Crystal record: Sr4Zr2SnPbO12 (P4/m)

Sr4Zr2SnPbO12 was built from Ba2ZrSnO6 (I4/m; itself made from BaZrO3 by substitution) by replacing Ba by Sr, then rearranging the Zr and Sn atoms into a pattern of space group P4/mbm, then replacing 50% of the Sn by Pb in an ordered pattern.

We optimised the atoms and lattice with plane-wave PBE in Quantum ESPRESSO, keeping the symmetry. We then ran the hybrid HSE06@PBE (GPAW) on the result. For comparison we relaxed it with the machine-learned potential SevenNet-0.

Computing times, on virtual CPUs of a shared server
Method | k-points | One run
PBE (Quantum ESPRESSO) | 4×4×3 | 3 min on 8 CPUs
SCAN (VASP) | 4×4×3 | not given
HSE06@PBE (GPAW) | 2×2×2 | not given
SevenNet-0 | n/a | under 1 s on 1 CPU
One run is the wall time to compute the 20-atom cell from scratch, at fixed geometry with those k-points, plus any analysis of its bands, orbitals and charges, which differs between methods.

A machine-learned potential finds that this structure, once disturbed, distorts and gains at least 7 meV per atom. Spin-orbit coupling is left out of the properties listed below, though the crystal holds Pb.

data_Sr4Zr2SnPbO12
_symmetry_space_group_name_H-M 'P4/m'
_symmetry_Int_Tables_number 83
_cell_length_a 5.833
_cell_length_b 5.833
_cell_length_c 8.417
_cell_angle_alpha 90
_cell_angle_beta 90
_cell_angle_gamma 90
loop_
_atom_site_label
_atom_site_fract_x
_atom_site_fract_y
_atom_site_fract_z
O1 0 0 0.2499
O2 0.5 0.5 0.2451
O3 0.3058 0.1939 0
O4 0.1762 0.3105 0.5
Zr1 0 0 0
Pb1 0.5 0.5 0.5
Sn1 0 0 0.5
Zr2 0.5 0.5 0
Sr1 0 0.5 0.2478

Property | PBE | HSE06@PBE | SevenNet-0
Band gap (eV) | 1.77 | 3.16 | n/a
Formation energy (eV/atom) | −2.615 | n/a | −2.624
Volume per atom (Å³) | 14.32 | n/a | 14.47
Harmonic-mean electron mass (m_e) | 0.385 | n/a | n/a

In PBE the gap is nearly direct in this ordered cell; the valence edge is mainly O p.

At 0 K, SevenNet-0 finds it unstable, with imaginary vibration at the zone centre (down to 98i cm⁻¹).